Hexagonal LaCuAl from first principles

This crystal was built from LaNiAl (P-62m) by replacing Ni by Cu.

Structure relaxed by r2SCAN in our DFT code. Also run on that structure: the hybrid HSE06 (our DFT code). Relaxed separately: PBEsol (our DFT code).

Computing times, on virtual CPUs of a shared AMD EPYC server
Method | k-points | One run
r2SCAN (our DFT code) | 5×5×8 | 55 s on 1 CPU
PBEsol (our DFT code) | 5×5×8 | 33 s on 1 CPU
MN12-L (VASP) | 5×5×8 | not given
r2SCAN+rVV10+SOC (our DFT code) | 5×5×8 | 72 s on 2 CPUs
HSE06 (our DFT code) | 5×5×8 | 71 s on 6 CPUs
One run is the wall time to compute the 9-atom cell from scratch, at fixed geometry with those k-points, plus any analysis of its bands, orbitals and charges, which differs between methods.

The resistivity is only the part that phonons cause in a perfect, ordered crystal, by the Boltzmann equation with harmonic phonons and no thermal expansion. In tests, half of 74 compounds measured 1.1 to 2 times r2SCAN's value, or 1.2 to 2.1 times PBEsol's, in part from their defects. A quarter measured more, carbides often several times as much, and a few about a third less than was computed. The mean over directions is the inverse of the mean conductivity, and is near a polycrystal's value. HSE06 tends to make a metal's bands too wide and its moments too large, so a GGA is often nearer to measurement. The density of states is a broadened average over interpolated bands, and can be 20% or more from the value at the Fermi level itself.

Formation energy (eV/atom): r2SCAN gives −0.390, PBEsol gives −0.361
Volume per atom (Å³): r2SCAN gives 21.38, PBEsol gives 20.45
Resistivity from phonons at 300 K (mean over directions), in μΩ cm: r2SCAN gives 110, PBEsol gives 95
Bulk modulus (GPa): PBEsol gives 73
Density of states at E_F (states/eV per atom): r2SCAN gives 0.55, HSE06 gives 0.49, PBEsol gives 0.57

It has no band gap in r2SCAN. It has none in HSE06 either.

At 0 K, r2SCAN finds no imaginary vibration in a supercell of 108 atoms.

The crystal is hexagonal (P-62m). Its primitive cell in fractional coordinates:
a, b, c = 7.294, 7.294, 4.175 Å; α, β, γ = 90°, 90°, 120°
Al 0 0.2222 0.5
Al 0.2222 0 0.5
Al 0.7778 0.7778 0.5
Cu 0 0 0
Cu 0.6667 0.3333 0.5
Cu 0.3333 0.6667 0.5
La 0 0.577 0
La 0.577 0 0
La 0.423 0.423 0